Computed properties of In4Al2N3As3 (Pmm2)

In4Al2N3As3 was modelled from In4Al2P3As3 (Pmm2; itself made from InAs by substitution) by replacing P by N.

Method
PBEsol: plane-wave DFT (VASP), gave the structure
PET-OMAD-S: machine-learned potential, relaxed for itself

Computing times, on virtual CPUs of a shared server
Method | k-points | One run
PBEsol (VASP) | 8×8×2 | 2.8 min on 6 CPUs
PET-OMAD-S | n/a | under 1 s on 1 CPU
One run is the wall time to compute the 12-atom cell from scratch, at fixed geometry with those k-points, plus any analysis of its bands, orbitals and charges, which differs between methods.

The density of states is a broadened average over interpolated bands, and can be 20% or more from the value at the Fermi level itself.

Structure
{"space_group": "Pmm2 (No. 25)", "abc_angstrom": [3.62, 3.913, 16.194], "angles": [90, 90, 90], "sites": [["Al", "1b", 0, 0.5, 0.2245], ["Al", "1b", 0, 0.5, 0.5449], ["N", "1a", 0, 0, 0.0298], ["N", "1d", 0.5, 0.5, 0.1729], ["N", "1d", 0.5, 0.5, 0.4948], ["As", "1a", 0, 0, 0.3125], ["As", "1a", 0, 0, 0.6338], ["As", "1d", 0.5, 0.5, 0.8477], ["In", "1c", 0.5, 0, 0.1046], ["In", "1c", 0.5, 0, 0.4249], ["In", "1c", 0.5, 0, 0.7463], ["In", "1b", 0, 0.5, 0.9634]]}

Properties
Property | PBEsol | PET-OMAD-S
Formation energy (eV/atom) | −0.149 | −0.155
Volume per atom (Å³) | 19.12 | 19.12
Density of states within 0.4 eV of E_F (states/eV per atom) | 0.17 | n/a

It has no band gap in PBEsol.

Stability
At 0 K, PET-OMAD-S finds a vibration that is very soft or unstable.